Relaxed structures: Sc3Hf3MnTe2

In Sc3Hf3MnTe2, a fraction x of the Te atoms was replaced by Se. Every composition used one cell of 9 atoms with 2 of these sites, and the atoms and the lattice relaxed.

Sc3Hf3MnTe2 (P-62m), spin-polarized, relaxed in rVV10 (doubtful: the result may have an error that comes from the set-up or the analysis):
{"group": "P-62m", "cell": {"a": 7.822, "c": 3.691}, "sites": [["Hf", "3g", 0, 0.2351, 0.5], ["Mn", "1a", 0, 0, 0], ["Sc", "3f", 0, 0.6081, 0], ["Te", "2d", "1/3", "2/3", 0.5]]}

Sc3Hf3MnTe2 (P-62m), spin-polarized, relaxed in r2SCAN+rVV10 (doubtful):
{"group": "P-62m", "cell": {"a": 7.642, "c": 3.829}, "sites": [["Hf", "3g", 0, 0.2331, 0.5], ["Mn", "1a", 0, 0, 0], ["Sc", "3f", 0, 0.6044, 0], ["Te", "2d", "1/3", "2/3", 0.5]]}

Sc3Hf3MnTeSe (P-6), spin-polarized, relaxed in rVV10:
{"group": "P-6", "cell": {"a": 7.712, "c": 3.626}, "sites": [["Hf", "3k", 0.2402, 0.0021, 0.5], ["Mn", "1a", 0, 0, 0], ["Sc", "3j", 0.4061, 0.3924, 0], ["Se", "1f", "2/3", "1/3", 0.5], ["Te", "1d", "1/3", "2/3", 0.5]]}

Sc3Hf3MnTeSe (P-6), spin-polarized, relaxed in r2SCAN+rVV10 (doubtful):
{"group": "P-6", "cell": {"a": 7.538, "c": 3.738}, "sites": [["Hf", "3k", 0.2397, 0.0038, 0.5], ["Mn", "1a", 0, 0, 0], ["Sc", "3j", 0.408, 0.396, 0], ["Se", "1f", "2/3", "1/3", 0.5], ["Te", "1d", "1/3", "2/3", 0.5]]}

Sc3Hf3MnSe2 (P-62m), relaxed in rVV10:
{"group": "P-62m", "cell": {"a": 7.588, "c": 3.572}, "sites": [["Hf", "3g", 0, 0.2437, 0.5], ["Mn", "1a", 0, 0, 0], ["Sc", "3f", 0, 0.5966, 0], ["Se", "2d", "1/3", "2/3", 0.5]]}

Sc3Hf3MnSe2 (P-62m), relaxed in r2SCAN+rVV10:
{"group": "P-62m", "cell": {"a": 7.474, "c": 3.551}, "sites": [["Hf", "3g", 0, 0.2427, 0.5], ["Mn", "1a", 0, 0, 0], ["Sc", "3f", 0, 0.5951, 0], ["Se", "2d", "1/3", "2/3", 0.5]]}
